Relaxed structures: MoSbF6

In MoSbF6, every Mo atom was replaced by Cr or W. Each began in the structure of MoSbF6, and the atoms and the lattice relaxed within its symmetry.

MoSbF6 (R-3), spin-polarized, relaxed in r2SCAN (our DFT code) (doubtful: two programs disagree under PBEsol):
{"group": "R-3", "cell": {"a": 5.367, "c": 15.183}, "sites": [["F", "18f", 0.0146, 0.3703, 0.2473], ["Mo", "3b", 0, 0, 0.5], ["Sb", "3a", 0, 0, 0]]}

MoSbF6 (R-3), spin-polarized, relaxed in PBEsol (our DFT code) (doubtful: two programs disagree under PBEsol):
{"group": "R-3", "cell": {"a": 5.604, "c": 14.776}, "sites": [["F", "18f", 0.0151, 0.3987, 0.2474], ["Mo", "3b", 0, 0, 0.5], ["Sb", "3a", 0, 0, 0]]}

MoSbF6 (R-3), spin-polarized, relaxed in r2SCAN+rVV10 (our DFT code):
{"group": "R-3", "cell": {"a": 5.165, "c": 15.371}, "sites": [["F", "18f", 0.0007, 0.6832, 0.5807], ["Mo", "3b", 0, 0, 0.5], ["Sb", "3a", 0, 0, 0]]}

MoSbF6 (R-3), spin-polarized, relaxed in TM (VASP):
{"group": "R-3", "cell": {"a": 5.117, "c": 15.49}, "sites": [["F", "18f", 0.0044, 0.6813, 0.4189], ["Mo", "3b", 0, 0, 0.5], ["Sb", "3a", 0, 0, 0]]}

MoSbF6 (R-3), spin-polarized, relaxed in HSE06 (our DFT code) (doubtful: it relaxed to a cell whose proportions differ from the given one's by over 8%):
{"group": "R-3", "cell": {"a": 5.866, "c": 14.717}, "sites": [["F", "18f", 0.0118, 0.4418, 0.2473], ["Mo", "3b", 0, 0, 0.5], ["Sb", "3a", 0, 0, 0]]}

MoSbF6 (R-3), spin-polarized, relaxed in PBEsol0 (our DFT code) (doubtful: it relaxed to a cell whose proportions differ from the given one's by over 8%):
{"group": "R-3", "cell": {"a": 5.746, "c": 14.621}, "sites": [["F", "18f", 0.0125, 0.5859, 0.2473], ["Mo", "3b", 0, 0, 0.5], ["Sb", "3a", 0, 0, 0]]}

MoSbF6 (R-3), spin-polarized, relaxed in PBEsol+U (SIESTA):
{"group": "R-3", "cell": {"a": 5.092, "c": 15.264}, "sites": [["F", "18f", 0.0047, 0.6468, 0.0856], ["Mo", "3b", 0, 0, 0.5], ["Sb", "3a", 0, 0, 0]]}

CrSbF6 (R-3), spin-polarized, relaxed in PBEsol (our DFT code) (doubtful: two programs disagree under PBEsol):
{"group": "R-3", "cell": {"a": 5.431, "c": 14.197}, "sites": [["Cr", "3b", 0, 0, 0.5], ["F", "18f", 0.0269, 0.4049, 0.2445], ["Sb", "3a", 0, 0, 0]]}

CrSbF6 (R-3), spin-polarized, relaxed in r2SCAN+rVV10 (our DFT code):
{"group": "R-3", "cell": {"a": 5.103, "c": 14.464}, "sites": [["Cr", "3b", 0, 0, 0.5], ["F", "18f", 0.0003, 0.6968, 0.4226], ["Sb", "3a", 0, 0, 0]]}

CrSbF6 (R-3), spin-polarized, relaxed in TM (VASP):
{"group": "R-3", "cell": {"a": 5.057, "c": 14.526}, "sites": [["Cr", "3b", 0, 0, 0.5], ["F", "18f", 0.0066, 0.3108, 0.4222], ["Sb", "3a", 0, 0, 0]]}

CrSbF6 (R-3), spin-polarized, relaxed in PBEsol0 (our DFT code):
{"group": "R-3", "cell": {"a": 5.522, "c": 14.093}, "sites": [["Cr", "3b", 0, 0, 0.5], ["F", "18f", 0.0255, 0.4261, 0.2444], ["Sb", "3a", 0, 0, 0]]}

CrSbF6 (R-3), spin-polarized, relaxed in PBEsol+U (SIESTA):
{"group": "R-3", "cell": {"a": 5.027, "c": 14.449}, "sites": [["Cr", "3b", 0, 0, 0.5], ["F", "18f", 0.0126, 0.6443, 0.0887], ["Sb", "3a", 0, 0, 0]]}

CrSbF6 (R-3), held on the lattice of MoSbF6, spin-polarized, relaxed in r2SCAN (our DFT code) (doubtful: two programs disagree under PBEsol):
{"group": "R-3", "cell": {"a": 5.362, "c": 15.191}, "sites": [["Cr", "3b", 0, 0, 0.5], ["F", "18f", 0.0205, 0.4134, 0.2425], ["Sb", "3a", 0, 0, 0]]}

CrSbF6 (R-3), held on the lattice of MoSbF6, spin-polarized, relaxed in PBEsol (our DFT code) (doubtful: two programs disagree under PBEsol):
{"group": "R-3", "cell": {"a": 5.604, "c": 14.776}, "sites": [["Cr", "3b", 0, 0, 0.5], ["F", "18f", 0.0203, 0.5645, 0.2432], ["Sb", "3a", 0, 0, 0]]}

CrSbF6 (R-3), held on the lattice of MoSbF6, spin-polarized, relaxed in r2SCAN+rVV10 (our DFT code):
{"group": "R-3", "cell": {"a": 5.165, "c": 15.372}, "sites": [["Cr", "3b", 0, 0, 0.5], ["F", "18f", 0.0218, 0.3867, 0.2422], ["Sb", "3a", 0, 0, 0]]}
